Computed properties of MoCu3Al2 (P4/mmm)

This crystal was derived from MoRh3Al2 (P4/mmm) by replacing Rh by Cu.

r2SCAN: meta-GGA DFT (our DFT code), gave the structure
HSE06: hybrid DFT (our DFT code), relaxed for itself
PBEsol: plane-wave DFT (our DFT code), relaxed for itself
PET-OMat-S: machine-learned potential, relaxed for itself

Computing times, on virtual CPUs of a shared AMD EPYC server
Method | k-points | One run
r2SCAN (our DFT code) | 13×13×4 | 34 s on 1 CPU
PBEsol (our DFT code) | 13×13×4 | 23 s on 1 CPU
rSCAN (VASP) | 13×13×4 | not given
HSE06 (our DFT code) | 11×11×3 | 38 s on 4 CPUs
PET-OMat-S | n/a | under 1 s on 1 CPU
One run is the wall time to compute the 6-atom cell from scratch, at fixed geometry with those k-points, plus any analysis of its bands, orbitals and charges, which differs between methods.

HSE06 tends to make a metal's bands too wide and its moments too large, so a GGA is often nearer to measurement. The density of states is a broadened average over interpolated bands, and can be 20% or more from the value at the Fermi level itself.

The crystal is tetragonal (P4/mmm). Its primitive cell in POSCAR format:
MoCu3Al2
1.0
2.785 0 0
0 2.785 0
0 0 10.0584
Al Mo Cu
2 1 3
Direct
0 0 0.3382
0 0 0.6618
0 0 0
0.5 0.5 0.5
0.5 0.5 0.1845
0.5 0.5 0.8155

Property | r2SCAN | HSE06 | PBEsol | PET-OMat-S
Formation energy (eV/atom) | −0.077 | −0.027 | −0.070 | −0.055
Volume per atom (Å³) | 13.00 | 13.15 | 12.90 | 13.28
Bulk modulus (GPa) | n/a | 153 | 165 | 146
Density of states at E_F (states/eV per atom) | 0.18 | 0.16 | 0.19 | n/a
Shear modulus (GPa) | n/a | n/a | 78 | 45
Debye temperature from elasticity (K) | n/a | n/a | 464 | 358
Highest phonon at Γ (cm⁻¹) | 306 | 288 | 301 | 292

It has no band gap in r2SCAN, and the states at the Fermi level are mainly Mo d and Al p. It has none in HSE06 either.

At 0 K, r2SCAN finds no imaginary vibration at the zone centre.